Relaxed structures: Fe2PtNi

Films of Fe2PtNi with (110) faces were cut to different thicknesses. Each has the bulk's composition, and bare surfaces. Indices refer to the conventional cell of the ordered crystal (Pmmm). On the tetragonal axes of the simpler crystal in which Ni and Pt aren't told apart, (110) is of the type {101}. The in-plane lattice was held at the bulk's, and all atoms relaxed.

Fe2PtNi (Pmmm), spin-polarized, relaxed in PBE (VASP):
{"group": "Pmmm", "cell": {"a": 2.654, "b": 3.668, "c": 5.229}, "sites": [["Fe", "2q", 0, 0, 0.2658], ["Ni", "1h", 0.5, 0.5, 0.5], ["Pt", "1f", 0.5, 0.5, 0]]}

The (110) surface of Fe2PtNi (Pmmm), 4.3 Å film, spin-polarized, relaxed in PBE (VASP):
8
Lattice="5.2293 0 0 0 4.527 0 0 0 15.1488" pbc="T T F"
Pt 0 0.768 6.436
Ni 2.615 0.722 6.552
Fe 1.36 2.993 6.62
Fe 3.87 2.993 6.62
Fe 1.36 1.414 8.528
Fe 3.87 1.414 8.528
Ni 2.615 3.685 8.597
Pt 0 3.639 8.713

The (110) surface of Fe2PtNi (Pmmm), 6.4 Å film, spin-polarized, relaxed in PBE (VASP):
12
Lattice="5.2293 0 0 0 4.527 0 0 0 17.2977" pbc="T T F"
Pt 0 0.767 6.474
Ni 2.615 0.718 6.601
Fe 1.373 2.978 6.557
Fe 3.856 2.978 6.557
Fe 1.375 1.429 8.649
Fe 3.854 1.429 8.649
Pt 0 3.693 8.649
Ni 2.615 3.693 8.649
Ni 2.615 2.14 10.697
Fe 1.373 4.407 10.741
Fe 3.856 4.407 10.741
Pt 0 2.091 10.824

The (110) surface of Fe2PtNi (Pmmm), 8.6 Å film, spin-polarized, relaxed in PBE (VASP):
16
Lattice="5.2293 0 0 0 4.527 0 0 0 19.4465" pbc="T T F"
Pt 0 0.782 6.48
Fe 1.384 2.996 6.536
Fe 3.845 2.996 6.536
Ni 2.615 0.726 6.61
Pt 0 3.656 8.622
Fe 1.382 1.387 8.663
Fe 3.847 1.387 8.663
Ni 2.615 3.646 8.652
Pt 0 2.18 10.825
Ni 2.615 2.19 10.794
Fe 1.382 4.449 10.784
Fe 3.847 4.449 10.784
Ni 2.615 0.583 12.837
Fe 1.384 2.841 12.91
Fe 3.845 2.841 12.91
Pt 0 0.527 12.967
